Relaxed structures: GeSiCSn

A uniaxial stress strained GeSiCSn along [010]. Positive strain is tensile. Indices refer to the conventional cell of the ordered crystal (I212121). The atoms and the rest of the lattice relaxed, so that the only stress is the imposed one.

GeSiCSn (I212121), relaxed in HSE06 (VASP):
{"group": "I2_12_12_1", "cell": {"a": 5.159, "b": 5.344, "c": 10.324}, "sites": [["C", "4c", 0, 0.25, 0.3958], ["Ge", "4c", 0, 0.25, 0.8908], ["Si", "4b", 0.25, 0.0716, 0.5], ["Sn", "4a", 0.187, 0.5, 0.25]]}

GeSiCSn (I212121), relaxed in PBEsol (VASP):
{"group": "I2_12_12_1", "cell": {"a": 5.158, "b": 5.356, "c": 10.296}, "sites": [["C", "4c", 0, 0.25, 0.3964], ["Ge", "4c", 0, 0.25, 0.8918], ["Si", "4b", 0.25, 0.0725, 0.5], ["Sn", "4a", 0.1866, 0.5, 0.25]]}

GeSiCSn (I212121), -1% uniaxial strain along [010], relaxed in HSE06 (VASP):
{"group": "I2_12_12_1", "cell": {"a": 5.172, "b": 5.29, "c": 10.357}, "sites": [["C", "4c", 0, 0.25, 0.3959], ["Ge", "4c", 0, 0.25, 0.8906], ["Si", "4b", 0.25, 0.0715, 0.5], ["Sn", "4a", 0.1871, 0.5, 0.25]]}

GeSiCSn (I212121), -1% uniaxial strain along [010], relaxed in PBEsol (VASP):
{"group": "I2_12_12_1", "cell": {"a": 5.171, "b": 5.303, "c": 10.332}, "sites": [["C", "4c", 0, 0.25, 0.3964], ["Ge", "4c", 0, 0.25, 0.8914], ["Si", "4b", 0.25, 0.0724, 0.5], ["Sn", "4a", 0.1866, 0.5, 0.25]]}

GeSiCSn (I212121), -1% uniaxial strain along [010], relaxed in r2SCAN (VASP):
{"group": "I2_12_12_1", "cell": {"a": 5.179, "b": 5.298, "c": 10.412}, "sites": [["C", "4c", 0, 0.25, 0.3968], ["Ge", "4c", 0, 0.25, 0.8904], ["Si", "4b", 0.25, 0.0705, 0.5], ["Sn", "4a", 0.1884, 0.5, 0.25]]}

GeSiCSn (I212121), +1% uniaxial strain along [010], relaxed in HSE06 (VASP):
{"group": "I2_12_12_1", "cell": {"a": 5.146, "b": 5.397, "c": 10.291}, "sites": [["C", "4c", 0, 0.25, 0.3958], ["Ge", "4c", 0, 0.25, 0.8911], ["Si", "4b", 0.25, 0.0718, 0.5], ["Sn", "4a", 0.1869, 0.5, 0.25]]}

GeSiCSn (I212121), +1% uniaxial strain along [010], relaxed in PBEsol (VASP):
{"group": "I2_12_12_1", "cell": {"a": 5.145, "b": 5.41, "c": 10.261}, "sites": [["C", "4c", 0, 0.25, 0.3964], ["Ge", "4c", 0, 0.25, 0.8922], ["Si", "4b", 0.25, 0.0728, 0.5], ["Sn", "4a", 0.1865, 0.5, 0.25]]}

GeSiCSn (I212121), +1% uniaxial strain along [010], relaxed in r2SCAN (VASP):
{"group": "I2_12_12_1", "cell": {"a": 5.152, "b": 5.405, "c": 10.348}, "sites": [["C", "4c", 0, 0.25, 0.3968], ["Ge", "4c", 0, 0.25, 0.891], ["Si", "4b", 0.25, 0.0709, 0.5], ["Sn", "4a", 0.1883, 0.5, 0.25]]}

GeSiCSn (I212121), +2% uniaxial strain along [010], relaxed in HSE06 (VASP):
{"group": "I2_12_12_1", "cell": {"a": 5.135, "b": 5.451, "c": 10.261}, "sites": [["C", "4c", 0, 0.25, 0.3958], ["Ge", "4c", 0, 0.25, 0.8913], ["Si", "4b", 0.25, 0.072, 0.5], ["Sn", "4a", 0.1868, 0.5, 0.25]]}

GeSiCSn (I212121), +2% uniaxial strain along [010], relaxed in PBEsol (VASP):
{"group": "I2_12_12_1", "cell": {"a": 5.133, "b": 5.463, "c": 10.226}, "sites": [["C", "4c", 0, 0.25, 0.3964], ["Ge", "4c", 0, 0.25, 0.8926], ["Si", "4b", 0.25, 0.073, 0.5], ["Sn", "4a", 0.1865, 0.5, 0.25]]}

GeSiCSn (I212121), +2% uniaxial strain along [010], relaxed in r2SCAN (VASP):
{"group": "I2_12_12_1", "cell": {"a": 5.14, "b": 5.458, "c": 10.318}, "sites": [["C", "4c", 0, 0.25, 0.3967], ["Ge", "4c", 0, 0.25, 0.8913], ["Si", "4b", 0.25, 0.0712, 0.5], ["Sn", "4a", 0.1883, 0.5, 0.25]]}

GeSiCSn (I212121), +2% uniaxial strain along [010], other dimensions held, relaxed in HSE06 (VASP):
{"group": "I2_12_12_1", "cell": {"a": 5.159, "b": 5.451, "c": 10.324}, "sites": [["C", "4c", 0, 0.25, 0.3959], ["Ge", "4c", 0, 0.25, 0.8911], ["Si", "4b", 0.25, 0.072, 0.5], ["Sn", "4a", 0.1869, 0.5, 0.25]]}

GeSiCSn (I212121), +2% uniaxial strain along [010], other dimensions held, relaxed in PBEsol (VASP):
{"group": "I2_12_12_1", "cell": {"a": 5.158, "b": 5.463, "c": 10.296}, "sites": [["C", "4c", 0, 0.25, 0.3964], ["Ge", "4c", 0, 0.25, 0.8922], ["Si", "4b", 0.25, 0.0731, 0.5], ["Sn", "4a", 0.1866, 0.5, 0.25]]}

GeSiCSn (I212121), +2% uniaxial strain along [010], other dimensions held, relaxed in r2SCAN (VASP):
{"group": "I2_12_12_1", "cell": {"a": 5.165, "b": 5.458, "c": 10.379}, "sites": [["C", "4c", 0, 0.25, 0.3968], ["Ge", "4c", 0, 0.25, 0.891], ["Si", "4b", 0.25, 0.0712, 0.5], ["Sn", "4a", 0.1884, 0.5, 0.25]]}
